Computed properties of HfTaO4 (P-421m)

HfTaO4 was modelled from HfNbO4 (P-421m; itself made from NbO2 by substitution) by replacing Nb by Ta.

Structure relaxed by r2SCAN in the program VASP. Relaxed separately: PBEsol (GPAW) and the machine-learned potential PET-OMat-S.

Computing times, on virtual CPUs of a shared AMD EPYC server
Method | k-points | One run
r2SCAN (VASP) | 6×6×5 | not given
PBEsol (GPAW) | 6×6×5 | 3.6 min on 4 CPUs
TPSS (VASP) | 6×6×5 | not given
mBEEF (VASP) | 6×6×5 | not given
HSE06 (VASP) | 4×4×3 | not given
HSEsol (VASP) | 4×4×3 | not given
PET-OMat-S | n/a | under 1 s on 1 CPU
One run is the wall time to compute the 12-atom cell from scratch, at fixed geometry with those k-points, plus any analysis of its bands, orbitals and charges, which differs between methods.

The density of states is a broadened average over interpolated bands, and can be 20% or more from the value at the Fermi level itself.

The crystal is tetragonal (P-421m). Its primitive cell in POSCAR format:
HfTaO4
1.0
0 -4.8445 0
4.8445 0 0
0 0 6.2019
O Ta Hf
8 2 2
Direct
0.2956 0.2044 0.6142
0.801 0.301 0.8703
0.7044 0.7956 0.6142
0.199 0.699 0.8703
0.301 0.199 0.1297
0.7956 0.2956 0.3858
0.699 0.801 0.1297
0.2044 0.7044 0.3858
0 0.5 0.6267
0.5 0 0.3733
0.5 0 0.8733
0 0.5 0.1267

Property | r2SCAN | PBEsol | PET-OMat-S
Formation energy (eV/atom) | −3.287 | −3.008 | n/a
Volume per atom (Å³) | 12.13 | 12.16 | 12.37
Bulk modulus (GPa) | n/a | n/a | 227
Density of states within 0.4 eV of E_F (states/eV per atom) | 0.50 | 0.48 | n/a

It has no band gap in r2SCAN, and the states at the Fermi level are mainly Ta d.

At 0 K, PET-OMat-S finds no imaginary vibration in a supercell of 48 atoms.